Relaxed structures: C10H6Br2N2O4

Hydrostatic pressure was applied to C10H6Br2N2O4. The atoms and the lattice relaxed at each pressure.

C10H6Br2N2O4 (P-1), at 1 GPa, relaxed in HSE06+D3 (VASP):
{"group": "P-1", "cell": {"a": 4.902, "b": 5.82, "c": 10.314, "alpha": 82.35, "beta": 82.24, "gamma": 76.33}, "sites": [["Br", "2i", 0.188, 0.2206, 0.3258], ["C", "2i", 0.0605, 0.7792, 0.0594], ["C", "2i", 0.1742, 0.8344, 0.9319], ["C", "2i", 0.347, 0.3252, 0.5584], ["C", "2i", 0.3624, 0.3767, 0.426], ["C", "2i", 0.491, 0.448, 0.6404], ["H", "2i", 0.111, 0.6009, 0.1089], ["H", "2i", 0.2088, 0.1437, 0.7202], ["H", "2i", 0.3151, 0.6996, 0.8765], ["N", "2i", 0.1115, 0.055, 0.8731], ["O", "2i", 0.2081, 0.1718, 0.6202], ["O", "2i", 0.474, 0.3904, 0.7593]]}

C10H6Br2N2O4 (P-1), at 1 GPa, relaxed in rVV10 (our DFT code):
{"group": "P-1", "cell": {"a": 4.829, "b": 5.785, "c": 10.308, "alpha": 82.95, "beta": 82.65, "gamma": 75.24}, "sites": [["Br", "2i", 0.1836, 0.2178, 0.3196], ["C", "2i", 0.0651, 0.7749, 0.0589], ["C", "2i", 0.1776, 0.829, 0.9305], ["C", "2i", 0.3475, 0.323, 0.5572], ["C", "2i", 0.3621, 0.3771, 0.4238], ["C", "2i", 0.4941, 0.445, 0.6415], ["H", "2i", 0.1189, 0.5937, 0.1079], ["H", "2i", 0.2096, 0.1394, 0.7189], ["H", "2i", 0.3216, 0.6903, 0.8742], ["N", "2i", 0.1115, 0.0543, 0.8717], ["O", "2i", 0.2063, 0.1677, 0.6172], ["O", "2i", 0.4816, 0.3834, 0.7613]]}

C10H6Br2N2O4 (P-1), at 1 GPa, relaxed in r2SCAN+D3(BJ) (our DFT code):
{"group": "P-1", "cell": {"a": 4.769, "b": 5.83, "c": 10.25, "alpha": 82.79, "beta": 81.77, "gamma": 75.29}, "sites": [["Br", "2i", 0.1821, 0.2244, 0.3215], ["C", "2i", 0.051, 0.7785, 0.059], ["C", "2i", 0.1729, 0.8275, 0.9307], ["C", "2i", 0.3498, 0.3219, 0.5575], ["C", "2i", 0.3607, 0.3792, 0.4244], ["C", "2i", 0.4982, 0.4415, 0.6411], ["H", "2i", 0.0935, 0.5998, 0.1082], ["H", "2i", 0.2177, 0.1357, 0.719], ["H", "2i", 0.3133, 0.6877, 0.8745], ["N", "2i", 0.1204, 0.0492, 0.8721], ["O", "2i", 0.2114, 0.1671, 0.6182], ["O", "2i", 0.4883, 0.3771, 0.7598]]}

C10H6Br2N2O4 (P-1), at 2 GPa, relaxed in HSE06+D3 (VASP):
{"group": "P-1", "cell": {"a": 4.759, "b": 5.799, "c": 10.134, "alpha": 83.11, "beta": 82.75, "gamma": 75.35}, "sites": [["Br", "2i", 0.1773, 0.2244, 0.3204], ["C", "2i", 0.0464, 0.7785, 0.06], ["C", "2i", 0.1802, 0.8262, 0.9339], ["C", "2i", 0.3519, 0.3212, 0.5575], ["C", "2i", 0.358, 0.3779, 0.4238], ["C", "2i", 0.4989, 0.5577, 0.3585], ["H", "2i", 0.0853, 0.5995, 0.11], ["H", "2i", 0.2262, 0.1329, 0.7199], ["H", "2i", 0.3261, 0.6849, 0.8803], ["N", "2i", 0.1316, 0.0477, 0.8746], ["O", "2i", 0.2164, 0.165, 0.6188], ["O", "2i", 0.4927, 0.3801, 0.7614]]}

C10H6Br2N2O4 (P-1), at 2 GPa, relaxed in r2SCAN+D3(BJ) (our DFT code):
{"group": "P-1", "cell": {"a": 4.673, "b": 5.785, "c": 10.05, "alpha": 83.57, "beta": 82.39, "gamma": 74.56}, "sites": [["Br", "2i", 0.1717, 0.227, 0.3161], ["C", "2i", 0.0367, 0.7781, 0.06], ["C", "2i", 0.1808, 0.8196, 0.9336], ["C", "2i", 0.3546, 0.3182, 0.5566], ["C", "2i", 0.3559, 0.3805, 0.4221], ["C", "2i", 0.4916, 0.5636, 0.3575], ["H", "2i", 0.0675, 0.5992, 0.1102], ["H", "2i", 0.2359, 0.125, 0.7193], ["H", "2i", 0.328, 0.6736, 0.8797], ["N", "2i", 0.1424, 0.0418, 0.8739], ["O", "2i", 0.2206, 0.1599, 0.617], ["O", "2i", 0.4935, 0.6321, 0.2376]]}
